Ni2CuSn (Cmcm)

The starting structure is that of Ni3Sn (P6_3/mmc), with 1/3 of the Ni replaced by Cu in one ordered arrangement.

How was it computed?
Quantum ESPRESSO relaxed the cell in PBE, with GBRV 1.5 ultrasoft PBE pseudopotentials, cutoffs of 60 Ry for the orbitals and 480 Ry for the density, and Gaussian smearing of 0.1 eV. A copy was also relaxed with the machine-learned potential MACE-MPA-0.

Computing times, on virtual CPUs of a shared server
Method | k-points | One run
PBE (Quantum ESPRESSO) | 7×7×8 | 3.9 min on 8 CPUs
MACE-MPA-0 | n/a | under 1 s on 1 CPU
One run is the wall time to compute the 8-atom cell from scratch, at fixed geometry with those k-points, plus any analysis of its bands, orbitals and charges, which differs between methods.

The density of states is a broadened average over interpolated bands, and can be 20% or more from the value at the Fermi level itself. The properties listed below are for a state with no moment on Ni.

What does the calculation predict?
Method | Formation energy (eV/atom) | Volume per atom (Å³) | Bulk modulus (GPa) | Density of states at E_F (states/eV per atom)
PBE | −0.111 | 13.44 | n/a | 0.56
MACE-MPA-0 | −0.130 | 13.28 | 145 | n/a

It has no band gap in PBE, and the states at the Fermi level are mainly Ni d.

What is known of its stability?
At 0 K, MACE-MPA-0 finds no imaginary vibration in a supercell of 64 atoms.

Where are the atoms?
The crystal is orthorhombic (Cmcm). Its primitive cell in POSCAR format:
Ni2CuSn
1.0
2.716 -4.5825 0
2.716 4.5825 0
0 0 4.3204
Ni Cu Sn
4 2 2
Direct
0.8439 0.6683 0.75
0.6683 0.8439 0.25
0.3317 0.1561 0.75
0.1561 0.3317 0.25
0.1488 0.8512 0.25
0.8512 0.1488 0.75
0.3397 0.6603 0.75
0.6603 0.3397 0.25